Relaxed structures: MgLaCuGa2

In MgLaCuGa2, one Mg atom in 5 was replaced by Cd, Au or Pb. All runs used one cell of 25 atoms, in which the atoms and the lattice relaxed.

MgLaCuGa2 (I-4m2), relaxed in r2SCAN:
{"group": "I-4m2", "cell": {"a": 4.312, "c": 10.995}, "sites": [["Cu", "2c", 0, 0.5, 0.25], ["Ga", "4e", 0, 0, 0.3865], ["La", "2a", 0, 0, 0], ["Mg", "2d", 0, 0.5, 0.75]]}

MgLaCuGa2 (I-4m2), relaxed in PBEsol:
{"group": "I-4m2", "cell": {"a": 4.266, "c": 10.925}, "sites": [["Cu", "2c", 0, 0.5, 0.25], ["Ga", "4e", 0, 0, 0.387], ["La", "2a", 0, 0, 0], ["Mg", "2d", 0, 0.5, 0.75]]}

MgLaCuGa2 (I-4m2), relaxed in HSE12s:
{"group": "I-4m2", "cell": {"a": 4.341, "c": 11.142}, "sites": [["Cu", "2c", 0, 0.5, 0.25], ["Ga", "4e", 0, 0, 0.3881], ["La", "2a", 0, 0, 0], ["Mg", "2d", 0, 0.5, 0.75]]}

MgLaCuGa2 (I-4m2), relaxed in HSE06:
{"group": "I-4m2", "cell": {"a": 4.327, "c": 11.103}, "sites": [["Cu", "2c", 0, 0.5, 0.25], ["Ga", "4e", 0, 0, 0.3877], ["La", "2a", 0, 0, 0], ["Mg", "2d", 0, 0.5, 0.75]]}

Cd substituting for Mg in MgLaCuGa2 (I-4m2), 1 in 5, relaxed in r2SCAN:
{"group": "I-4", "cell": {"a": 9.666, "c": 10.937}, "sites": [["Cd", "2d", 0, 0.5, 0.75], ["Cu", "2c", 0, 0.5, 0.25], ["Cu", "8g", 0.1034, 0.194, 0.7488], ["Ga", "4e", 0, 0, 0.114], ["Ga", "8g", 0.1, 0.6976, 0.3904], ["Ga", "8g", 0.1016, 0.7028, 0.6183], ["La", "2b", 0, 0, 0.5], ["La", "8g", 0.1001, 0.6999, 0.995], ["Mg", "8g", 0.095, 0.2048, 0.2494]]}

Cd substituting for Mg in MgLaCuGa2 (I-4m2), 1 in 5, relaxed in PBEsol:
{"group": "I-4", "cell": {"a": 9.563, "c": 10.862}, "sites": [["Cd", "2d", 0, 0.5, 0.75], ["Cu", "2c", 0, 0.5, 0.25], ["Cu", "8g", 0.1034, 0.1943, 0.7485], ["Ga", "4e", 0, 0, 0.1137], ["Ga", "8g", 0.1, 0.6972, 0.3915], ["Ga", "8g", 0.1016, 0.7028, 0.6186], ["La", "2b", 0, 0, 0.5], ["La", "8g", 0.1001, 0.6998, 0.9945], ["Mg", "8g", 0.0945, 0.2053, 0.2494]]}

Cd substituting for Mg in MgLaCuGa2 (I-4m2), 1 in 5, relaxed in HSE12s:
{"group": "I-4", "cell": {"a": 9.726, "c": 11.092}, "sites": [["Cd", "2d", 0, 0.5, 0.75], ["Cu", "2c", 0, 0.5, 0.25], ["Cu", "8g", 0.103, 0.1947, 0.749], ["Ga", "4e", 0, 0, 0.1123], ["Ga", "8g", 0.0999, 0.6978, 0.3916], ["Ga", "8g", 0.1013, 0.7024, 0.6164], ["La", "2b", 0, 0, 0.5], ["La", "8g", 0.1, 0.6999, 0.9956], ["Mg", "8g", 0.0957, 0.2042, 0.2494]]}

Cd substituting for Mg in MgLaCuGa2 (I-4m2), 1 in 5, relaxed in HSE06:
{"group": "I-4", "cell": {"a": 9.699, "c": 11.047}, "sites": [["Cd", "2d", 0, 0.5, 0.75], ["Cu", "2c", 0, 0.5, 0.25], ["Cu", "8g", 0.1031, 0.1944, 0.7488], ["Ga", "4e", 0, 0, 0.1127], ["Ga", "8g", 0.1, 0.6978, 0.3914], ["Ga", "8g", 0.1014, 0.7025, 0.617], ["La", "2b", 0, 0, 0.5], ["La", "8g", 0.1, 0.6999, 0.9953], ["Mg", "8g", 0.0954, 0.2045, 0.2494]]}

Au substituting for Mg in MgLaCuGa2 (I-4m2), 1 in 5, relaxed in r2SCAN:
{"group": "I-4", "cell": {"a": 9.726, "c": 10.718}, "sites": [["Au", "2d", 0, 0.5, 0.75], ["Cu", "2c", 0, 0.5, 0.25], ["Cu", "8g", 0.1085, 0.189, 0.7471], ["Ga", "4e", 0, 0, 0.1168], ["Ga", "8g", 0.0991, 0.6954, 0.3975], ["Ga", "8g", 0.0997, 0.7014, 0.6302], ["La", "2b", 0, 0, 0.5], ["La", "8g", 0.0996, 0.6997, 0.9876], ["Mg", "8g", 0.0905, 0.2127, 0.249]]}

Au substituting for Mg in MgLaCuGa2 (I-4m2), 1 in 5, relaxed in PBEsol:
{"group": "I-4", "cell": {"a": 9.631, "c": 10.637}, "sites": [["Au", "2d", 0, 0.5, 0.75], ["Cu", "2c", 0, 0.5, 0.25], ["Cu", "8g", 0.1084, 0.1898, 0.7469], ["Ga", "4e", 0, 0, 0.1165], ["Ga", "8g", 0.0994, 0.695, 0.3984], ["Ga", "8g", 0.0999, 0.7023, 0.6303], ["La", "2b", 0, 0, 0.5], ["La", "8g", 0.0995, 0.6995, 0.987], ["Mg", "8g", 0.0898, 0.2132, 0.249]]}

Au substituting for Mg in MgLaCuGa2 (I-4m2), 1 in 5, relaxed in HSE12s:
{"group": "I-4", "cell": {"a": 9.8, "c": 10.822}, "sites": [["Au", "2d", 0, 0.5, 0.75], ["Cu", "2c", 0, 0.5, 0.25], ["Cu", "8g", 0.1094, 0.1889, 0.7472], ["Ga", "4e", 0, 0, 0.1158], ["Ga", "8g", 0.0988, 0.7008, 0.6308], ["Ga", "8g", 0.0989, 0.6956, 0.4003], ["La", "2b", 0, 0, 0.5], ["La", "8g", 0.0994, 0.7, 0.9867], ["Mg", "8g", 0.0904, 0.2137, 0.249]]}

Au substituting for Mg in MgLaCuGa2 (I-4m2), 1 in 5, relaxed in HSE06:
{"group": "I-4", "cell": {"a": 9.77, "c": 10.795}, "sites": [["Au", "2d", 0, 0.5, 0.75], ["Cu", "2c", 0, 0.5, 0.25], ["Cu", "8g", 0.109, 0.189, 0.7471], ["Ga", "4e", 0, 0, 0.116], ["Ga", "8g", 0.099, 0.701, 0.6306], ["Ga", "8g", 0.0992, 0.6958, 0.3995], ["La", "2b", 0, 0, 0.5], ["La", "8g", 0.0993, 0.6998, 0.9869], ["Mg", "8g", 0.0904, 0.2134, 0.249]]}

Pb substituting for Mg in MgLaCuGa2 (I-4m2), 1 in 5, relaxed in r2SCAN:
{"group": "I-4", "cell": {"a": 9.674, "c": 11.027}, "sites": [["Cu", "2c", 0, 0.5, 0.25], ["Cu", "8g", 0.1062, 0.1887, 0.7488], ["Ga", "4e", 0, 0, 0.1132], ["Ga", "8g", 0.0983, 0.696, 0.3885], ["Ga", "8g", 0.1052, 0.7105, 0.6142], ["La", "2b", 0, 0, 0.5], ["La", "8g", 0.1002, 0.7012, 0.9975], ["Mg", "8g", 0.0946, 0.2041, 0.2474], ["Pb", "2d", 0, 0.5, 0.75]]}

Pb substituting for Mg in MgLaCuGa2 (I-4m2), 1 in 5, relaxed in PBEsol:
{"group": "I-4", "cell": {"a": 9.564, "c": 10.965}, "sites": [["Cu", "2c", 0, 0.5, 0.25], ["Cu", "8g", 0.1054, 0.1901, 0.7487], ["Ga", "4e", 0, 0, 0.1127], ["Ga", "8g", 0.0982, 0.696, 0.3889], ["Ga", "8g", 0.1056, 0.711, 0.6138], ["La", "2b", 0, 0, 0.5], ["La", "8g", 0.1001, 0.7006, 0.9972], ["Mg", "8g", 0.0944, 0.2041, 0.2471], ["Pb", "2d", 0, 0.5, 0.75]]}

Pb substituting for Mg in MgLaCuGa2 (I-4m2), 1 in 5, relaxed in HSE12s:
{"group": "I-4", "cell": {"a": 9.719, "c": 11.184}, "sites": [["Cu", "2c", 0, 0.5, 0.25], ["Cu", "8g", 0.1055, 0.1899, 0.7484], ["Ga", "4e", 0, 0, 0.1114], ["Ga", "8g", 0.0979, 0.6955, 0.3902], ["Ga", "8g", 0.1049, 0.7098, 0.6128], ["La", "2b", 0, 0, 0.5], ["La", "8g", 0.1, 0.701, 0.9976], ["Mg", "8g", 0.0949, 0.2039, 0.2475], ["Pb", "2d", 0, 0.5, 0.75]]}

Pb substituting for Mg in MgLaCuGa2 (I-4m2), 1 in 5, relaxed in HSE06:
{"group": "I-4", "cell": {"a": 9.695, "c": 11.139}, "sites": [["Cu", "2c", 0, 0.5, 0.25], ["Cu", "8g", 0.1055, 0.1898, 0.7484], ["Ga", "4e", 0, 0, 0.1118], ["Ga", "8g", 0.098, 0.6957, 0.3897], ["Ga", "8g", 0.1051, 0.7101, 0.613], ["La", "2b", 0, 0, 0.5], ["La", "8g", 0.0999, 0.701, 0.9976], ["Mg", "8g", 0.0949, 0.2038, 0.2473], ["Pb", "2d", 0, 0.5, 0.75]]}
